Relaxed structures: Hf2TiSSe5

In Hf2TiSSe5, every Ti atom was replaced by Zr or Sn. Each began in the structure of Hf2TiSSe5, and the atoms and the lattice relaxed within its symmetry.

Hf2TiSSe5 (P3m1), relaxed in HSE06+D3(BJ) (VASP):
{"group": "P3m1", "cell": {"a": 3.613, "c": 17.555}, "sites": [["Hf", "1b", "1/3", "2/3", 0.3354], ["Hf", "1b", "1/3", "2/3", 0.9915], ["S", "1a", 0, 0, 0.9115], ["Se", "1a", 0, 0, 0.2446], ["Se", "1a", 0, 0, 0.5859], ["Se", "1c", "2/3", "1/3", 0.0835], ["Se", "1c", "2/3", "1/3", 0.4264], ["Se", "1c", "2/3", "1/3", 0.7522], ["Ti", "1b", "1/3", "2/3", 0.6691]]}

Hf2ZrSSe5 (P3m1), relaxed in r2SCAN+D3(BJ) (our DFT code):
{"group": "P3m1", "cell": {"a": 3.741, "c": 18.433}, "sites": [["Hf", "1b", "1/3", "2/3", 0.3326], ["Hf", "1b", "1/3", "2/3", 0.9939], ["S", "1a", 0, 0, 0.9201], ["Se", "1a", 0, 0, 0.2479], ["Se", "1a", 0, 0, 0.5834], ["Se", "1c", "2/3", "1/3", 0.0798], ["Se", "1c", "2/3", "1/3", 0.4173], ["Se", "1c", "2/3", "1/3", 0.7555], ["Zr", "1b", "1/3", "2/3", 0.6695]]}

Hf2ZrSSe5 (P3m1), relaxed in rVV10 (our DFT code):
{"group": "P3m1", "cell": {"a": 3.782, "c": 18.416}, "sites": [["Hf", "1b", "1/3", "2/3", 0.3323], ["Hf", "1b", "1/3", "2/3", 0.9935], ["S", "1a", 0, 0, 0.9189], ["Se", "1a", 0, 0, 0.2458], ["Se", "1a", 0, 0, 0.582], ["Se", "1c", "2/3", "1/3", 0.0815], ["Se", "1c", "2/3", "1/3", 0.4189], ["Se", "1c", "2/3", "1/3", 0.7574], ["Zr", "1b", "1/3", "2/3", 0.6697]]}

Hf2ZrSSe5 (P3m1), relaxed in HSE06+D3(BJ) (VASP):
{"group": "P3m1", "cell": {"a": 3.681, "c": 17.721}, "sites": [["Hf", "1b", "1/3", "2/3", 0.3325], ["Hf", "1b", "1/3", "2/3", 0.9942], ["S", "1a", 0, 0, 0.9169], ["Se", "1a", 0, 0, 0.2441], ["Se", "1a", 0, 0, 0.5793], ["Se", "1c", "2/3", "1/3", 0.0838], ["Se", "1c", "2/3", "1/3", 0.421], ["Se", "1c", "2/3", "1/3", 0.759], ["Zr", "1b", "1/3", "2/3", 0.6692]]}

Hf2SnSSe5 (P3m1), relaxed in HSE06+D3(BJ) (VASP):
{"group": "P3m1", "cell": {"a": 3.699, "c": 17.811}, "sites": [["Hf", "1b", "1/3", "2/3", 0.3315], ["Hf", "1b", "1/3", "2/3", 0.9954], ["S", "1a", 0, 0, 0.9189], ["Se", "1a", 0, 0, 0.244], ["Se", "1a", 0, 0, 0.5798], ["Se", "1c", "2/3", "1/3", 0.0842], ["Se", "1c", "2/3", "1/3", 0.4192], ["Se", "1c", "2/3", "1/3", 0.7581], ["Sn", "1b", "1/3", "2/3", 0.6689]]}

Hf2ZrSSe5 (P3m1), held on the lattice of Hf2TiSSe5, relaxed in r2SCAN+D3(BJ) (our DFT code):
{"group": "P3m1", "cell": {"a": 3.668, "c": 18.282}, "sites": [["Hf", "1b", "1/3", "2/3", 0.3325], ["Hf", "1b", "1/3", "2/3", 0.994], ["S", "1a", 0, 0, 0.9178], ["Se", "1a", 0, 0, 0.2457], ["Se", "1a", 0, 0, 0.5812], ["Se", "1c", "2/3", "1/3", 0.082], ["Se", "1c", "2/3", "1/3", 0.4194], ["Se", "1c", "2/3", "1/3", 0.7578], ["Zr", "1b", "1/3", "2/3", 0.6695]]}

Hf2ZrSSe5 (P3m1), held on the lattice of Hf2TiSSe5, relaxed in rVV10 (our DFT code):
{"group": "P3m1", "cell": {"a": 3.708, "c": 18.314}, "sites": [["Hf", "1b", "1/3", "2/3", 0.3323], ["Hf", "1b", "1/3", "2/3", 0.9936], ["S", "1a", 0, 0, 0.9168], ["Se", "1a", 0, 0, 0.2439], ["Se", "1a", 0, 0, 0.58], ["Se", "1c", "2/3", "1/3", 0.0834], ["Se", "1c", "2/3", "1/3", 0.4208], ["Se", "1c", "2/3", "1/3", 0.7594], ["Zr", "1b", "1/3", "2/3", 0.6697]]}

Hf2ZrSSe5 (P3m1), held on the lattice of Hf2TiSSe5, relaxed in HSE06+D3(BJ) (VASP):
{"group": "P3m1", "cell": {"a": 3.613, "c": 17.553}, "sites": [["Hf", "1b", "1/3", "2/3", 0.3325], ["Hf", "1b", "1/3", "2/3", 0.9944], ["S", "1a", 0, 0, 0.9148], ["Se", "1a", 0, 0, 0.242], ["Se", "1a", 0, 0, 0.5771], ["Se", "1c", "2/3", "1/3", 0.086], ["Se", "1c", "2/3", "1/3", 0.4231], ["Se", "1c", "2/3", "1/3", 0.761], ["Zr", "1b", "1/3", "2/3", 0.6691]]}
